Computed properties of HfNb2MoAs4 (Pmm2)

HfNb2MoAs4 was derived from TaNb2MoP4 (Pmm2; itself made from MoP by substitution) by replacing P by As, then replacing Ta by Hf.

We optimised the atoms and lattice with plane-wave r2SCAN in VASP, keeping the symmetry. For comparison we relaxed it with PBEsol (VASP) and the machine-learned potential PET-OMAD-S.

Computing times, on virtual CPUs of a shared Intel Xeon server
Method | k-points | One run
r2SCAN (VASP) | 11×11×3 | 3.8 min on 2 CPUs
PBEsol (VASP) | 11×11×3 | 3.5 min on 1 CPU
SCAN (VASP) | 11×11×3 | 7.4 min on 1 CPU
PET-OMAD-S | n/a | under 1 s on 1 CPU
One run is the wall time to compute the 8-atom cell from scratch, at fixed geometry with those k-points, plus any analysis of its bands, orbitals and charges, which differs between methods.

The density of states is a broadened average over interpolated bands, and can be 20% or more from the value at the Fermi level itself. A review of the runs doubts the density of states, as the average over energy may be far from the value at the Fermi level itself, and can even change the other way.

Property | r2SCAN | PBEsol | PET-OMAD-S
Formation energy (eV/atom) | −0.730 | −0.690 | −0.697
Volume per atom (Å³) | 17.68 | 17.25 | 17.24
Bulk modulus (GPa) | n/a | n/a | 153
Density of states at E_F (states/eV per atom) | 0.24 | 0.28 | n/a

It has no band gap in r2SCAN, and the states at the Fermi level are mainly Nb d and Mo d.

At 0 K, PET-OMAD-S finds no imaginary vibration in a supercell of 32 atoms.

The crystal is orthorhombic (Pmm2). Its primitive cell in extended XYZ format, in Å:
8
Lattice="3.4497 0 0 0 3.4516 0 0 0 11.8757" pbc="T T T"
As 1.725 1.726 10.893
As 1.725 0 8.017
As 1.725 1.726 4.883
As 1.725 0 1.941
Nb 0 0 11.833
Nb 0 1.726 2.901
Mo 0 1.726 8.988
Hf 0 0 5.964